Relaxed structures: As2O3

Sheets with different numbers of (010) layers were taken from layered As2O3, stacked as in the bulk. Each sheet stands free in vacuum, and its atoms and in-plane lattice relaxed.

As2O3 (P21/c), relaxed in PBE+D3(BJ):
{"group": "P2_1/c", "cell": {"a": 4.543, "b": 12.851, "c": 6.764, "beta": 127.07}, "sites": [["As", "4e", 0.2282, 0.0972, 0.27], ["As", "4e", 0.3675, 0.1487, 0.8683], ["O", "4e", 0.1638, 0.6398, 0.5371], ["O", "4e", 0.3781, 0.2153, 0.4497], ["O", "4e", 0.4777, 0.598, 0.3285]]}

A sheet of As2O3 (P21/c), 1 layer, relaxed in PBE+D3(BJ):
10
Lattice="4.565 0.0915 0 -0.3598 5.3202 0 0 0 16.9274" pbc="T T F"
As 4.157 3.959 6.477
O 1.314 4.429 6.52
O 3.935 0.289 6.978
As 2.186 0.749 7.163
O 4.061 3.017 8.013
O 1.958 0.311 8.914
As 4.289 3.455 9.764
O 1.472 2.903 9.95
O 3.776 1.814 10.407
As 2.054 1.253 10.45

A sheet of As2O3 (P21/c), 2 layers, relaxed in PBE+D3(BJ):
20
Lattice="4.5526 0.0411 0 -0.4185 5.3653 0 0 0 23.3521" pbc="T T F"
As 4.083 3.95 6.469
O 1.258 4.455 6.501
O 3.944 0.241 6.985
As 2.2 0.725 7.146
O 3.998 3.001 8
O 1.945 0.295 8.896
As 4.263 3.444 9.747
O 1.459 2.913 9.879
As 2.007 1.261 10.417
O 3.74 1.804 10.397
As 2.128 4.145 12.935
O 0.394 3.603 12.955
O 2.675 2.493 13.474
As -0.129 1.962 13.605
O 2.189 5.112 14.456
O 0.136 2.406 15.352
As 1.935 4.681 16.206
O 0.19 5.165 16.367
O 2.876 0.952 16.852
As 0.051 1.456 16.883
